Relaxed structures from a DFT study of Sb on Si's site in Si3N4 (P31c)

They can include metastable forms and reference structures, such as a clean host or a free molecule. Learned potentials proposed many of the starting structures, and made any amorphous part.

A periodic cell (N48SbSi35, charge -3), relaxed in DD-RSH-CAM:
84
Lattice="3.8763 -6.7139 5.6197 -7.7525 0 5.6197 -3.8763 -6.7139 -5.6197" pbc="T T T"
N -3.865 -6.698 -4.036
N -2.649 -8.772 -2.681
N -6.326 -6.688 -2.608
N -2.592 -4.613 -2.626
N -1.457 -11.35 -1.435
N -5.175 -9.198 -1.346
N -8.781 -6.425 -1.267
N -1.012 -6.359 -1.27
N -1.138 -2.647 -1.295
Si -3.513 -8.489 -1.205
N -3.865 -6.707 -1.218
Si -5.473 -6.15 -1.178
Si -2.56 -5.593 -1.195
N -5.589 -4.409 -1.167
Sb -2.911 -10.676 -0.079
Si -6.195 -9.567 -0.008
Si -7.958 -7.253 0.005
Si -0.214 -7.314 -0.02
Si -5.221 -3.269 0.044
Si -2.292 -2.885 -0.009
N -6.303 -6.766 0.208
N -2.687 -4.566 0.201
N -2.747 -8.644 0.291
N -8.757 -6.978 1.515
N -1.022 -6.976 1.533
N -1.672 -2.323 1.518
Si 0.253 -11.677 1.618
N -5.568 -9.033 1.551
Si -10.297 -7.787 1.585
Si -5.484 -7.289 1.65
Si -3.546 -5.001 1.647
N -5.007 -4.068 1.568
Si -1.601 -0.577 1.628
N -1.194 -10.892 1.708
Si -2.534 -7.795 1.69
N -3.879 -6.67 1.712
N -7.723 -4.469 2.503
N 0.01 -4.47 2.52
N -3.864 -11.165 2.682
Si -4.086 -12.853 2.845
Si -0.193 -6.16 2.792
Si -7.972 -6.149 2.825
Si -6.161 -3.832 2.822
Si -9.095 -3.45 2.769
Si -1.34 -3.428 2.818
Si -2.256 -10.527 2.906
Si -5.222 -10.142 2.861
N -6.465 -11.345 3.012
N 1.39 -6.838 3.001
N -6.313 -6.65 3.019
N -2.61 -4.601 3.026
Si 1.572 -3.767 2.963
N -6.519 -2.151 3.004
N -2.653 -8.825 3.077
N -1.017 -6.41 4.341
Si 2.322 -6.287 4.347
N -5.023 -9.318 4.366
N -5.547 -4.383 4.354
Si -7.398 -1.758 4.435
Si -6.453 -12.301 4.465
Si -3.568 -8.409 4.475
N -3.868 -6.701 4.481
Si -5.505 -6.121 4.47
Si -2.551 -5.582 4.456
N -7.682 -8.853 5.182
N 0 -8.959 5.333
N -3.894 -2.225 5.352
Si -6.286 -9.578 5.586
Si -0.202 -7.27 5.614
Si -5.219 -3.28 5.666
N -6.539 -11.294 5.834
N 1.48 -6.85 5.769
N -2.693 -4.552 5.829
N -6.481 -2.116 5.817
N -2.601 -8.793 5.854
N -6.323 -6.644 5.863
N -5.53 -9.045 7.114
Si -5.514 -7.317 7.218
N -1.002 -6.989 7.154
N -5.041 -4.064 7.186
Si -2.546 -7.808 7.27
N -3.875 -6.703 7.272
Si -3.59 -4.985 7.281
N -3.807 -6.807 10.039

A periodic cell (N48SbSi35, charge -4, net moment 1 μB), relaxed in DD-RSH-CAM:
84
Lattice="3.8763 -6.7139 5.6197 -7.7525 0 5.6197 -3.8763 -6.7139 -5.6197" pbc="T T T"
N -3.732 -6.826 -4.125
Si -5.477 -7.025 -3.877
N -2.657 -8.873 -2.636
N -2.582 -4.6 -2.608
N -6.568 -7.065 -2.45
N -1.668 -11.223 -1.481
Si -5.506 -6.01 -1.427
N -4.971 -9.351 -1.276
N -8.856 -6.507 -1.272
N -1.018 -6.398 -1.281
N -1.159 -2.604 -1.27
Si -3.529 -8.348 -1.208
N -3.882 -6.666 -1.226
Si -2.563 -5.569 -1.184
N -5.751 -4.283 -1.112
Si -6.124 -9.58 -0.002
Si -7.897 -7.265 -0.044
Si -0.263 -7.318 0.005
Si -5.271 -3.204 0.05
Si -2.296 -2.821 0.045
N -2.609 -8.553 0.154
N -6.278 -6.714 0.154
N -2.679 -4.529 0.208
Sb -1.368 -10.299 0.518
N -5.537 -9.01 1.541
N -8.688 -7.079 1.523
N -1.044 -6.986 1.549
N -1.658 -2.247 1.535
Si -10.232 -7.891 1.591
Si -2.596 -7.785 1.646
Si -5.502 -7.244 1.586
Si -3.563 -4.953 1.639
N -5.016 -4.005 1.579
Si 0.25 -11.795 1.651
N -3.895 -6.627 1.671
N -0.014 -4.474 2.449
N -1.312 -12.063 2.496
N -7.734 -4.471 2.524
N -3.919 -11.248 2.614
Si -2.296 -10.583 2.811
Si -5.204 -10.152 2.842
Si -7.969 -6.166 2.805
Si -0.227 -6.149 2.804
Si -6.183 -3.802 2.816
Si 1.568 -3.839 2.763
Si -9.095 -3.44 2.812
Si -1.327 -3.386 2.777
Si -4.138 -12.953 2.866
N -6.511 -11.303 3.034
N -2.793 -8.797 3.024
N 1.369 -6.781 3.01
N -6.317 -6.663 3.006
N -2.61 -4.564 3.024
N -6.579 -2.124 3.009
N -1.029 -6.375 4.348
N -5.546 -4.392 4.319
N -5.056 -9.285 4.351
Si -3.595 -8.375 4.447
Si 2.237 -6.159 4.398
Si -5.521 -6.126 4.447
Si -2.558 -5.555 4.448
Si -6.429 -12.297 4.482
N -3.887 -6.66 4.482
Si -7.433 -1.688 4.46
N -3.821 -2.249 5.303
N -7.69 -8.954 5.353
N -0.015 -8.911 5.359
Si -6.158 -9.648 5.644
Si -0.219 -7.226 5.646
Si -5.165 -3.273 5.577
N -2.653 -8.738 5.845
N -6.352 -6.715 5.829
N 1.419 -6.714 5.822
N -2.659 -4.553 5.84
N -6.442 -2.154 5.779
N -6.288 -11.338 5.86
N -1.09 -6.971 7.14
N -5.029 -4.081 7.092
N -5.503 -9.022 7.152
Si -5.534 -7.296 7.241
Si -2.599 -7.788 7.264
N -3.914 -6.676 7.272
Si -3.566 -4.982 7.274
N -3.879 -6.719 10.042

A periodic cell (N48SbSi35, charge -5), relaxed in DD-RSH-CAM:
84
Lattice="3.8763 -6.7139 5.6197 -7.7525 0 5.6197 -3.8763 -6.7139 -5.6197" pbc="T T T"
N -3.722 -6.816 -4.128
Si -5.467 -7.005 -3.906
N -2.653 -8.881 -2.642
N -2.613 -4.577 -2.614
N -6.573 -7.061 -2.484
Si -5.513 -5.998 -1.462
N -4.958 -9.348 -1.254
N -3.901 -6.653 -1.256
N -8.831 -6.49 -1.277
N -1.034 -6.375 -1.303
N -1.152 -2.621 -1.287
Si -3.526 -8.335 -1.209
Si -2.582 -5.559 -1.201
N -5.714 -4.258 -1.154
Si -7.878 -7.248 -0.061
Si -6.134 -9.625 0.014
Si -0.332 -7.342 -0.008
Si -5.265 -3.181 0.027
Si -2.285 -2.827 0.039
N -2.555 -8.401 0.132
N -6.276 -6.67 0.147
N -2.68 -4.529 0.204
Sb -1.481 -10.331 0.45
N -5.538 -8.993 1.532
N -8.68 -7.09 1.506
N -5.022 -3.998 1.545
N -1.634 -2.265 1.527
Si 0.227 -11.757 1.628
Si -10.226 -7.896 1.566
Si -5.507 -7.228 1.576
N -1.051 -6.951 1.558
Si -3.562 -4.934 1.645
Si -2.596 -7.738 1.655
N -3.911 -6.599 1.687
N -1.329 -12.064 2.453
N -7.755 -4.475 2.487
N 0.006 -4.49 2.539
N -3.898 -11.234 2.605
Si 1.591 -3.836 2.664
Si -4.143 -12.936 2.847
Si -2.286 -10.556 2.776
Si -5.192 -10.151 2.821
Si -7.976 -6.169 2.79
Si -0.236 -6.177 2.839
Si -6.202 -3.804 2.764
Si -9.113 -3.442 2.786
Si -1.322 -3.386 2.804
N -6.437 -11.322 3.042
N -2.794 -8.772 3.014
N 1.301 -6.921 3.034
N -6.329 -6.66 2.998
N -2.616 -4.552 3.038
N -6.582 -2.128 2.97
N -5.055 -9.283 4.335
Si 2.3 -6.214 4.306
N -5.556 -4.382 4.257
Si -3.607 -8.358 4.437
N -1.061 -6.372 4.365
Si -5.544 -6.117 4.449
Si -7.42 -1.714 4.431
Si -6.409 -12.302 4.49
N -3.911 -6.651 4.488
Si -2.589 -5.521 4.512
N -3.788 -2.213 5.238
N -7.711 -8.959 5.306
N -0.001 -8.898 5.363
Si -5.134 -3.226 5.463
Si -6.187 -9.65 5.608
Si -0.211 -7.207 5.633
N -6.424 -2.133 5.735
N -2.655 -8.723 5.829
N -6.397 -6.712 5.819
N 1.446 -6.7 5.765
N -6.297 -11.338 5.86
N -2.718 -4.548 5.893
N -5.084 -3.979 6.947
N -5.526 -9.044 7.118
N -1.091 -6.964 7.127
Si -2.624 -7.753 7.243
Si -5.588 -7.327 7.227
N -3.978 -6.688 7.291
Si -3.829 -4.958 7.567
N -5.091 -4.772 9.154
N -3.829 -6.766 10.05
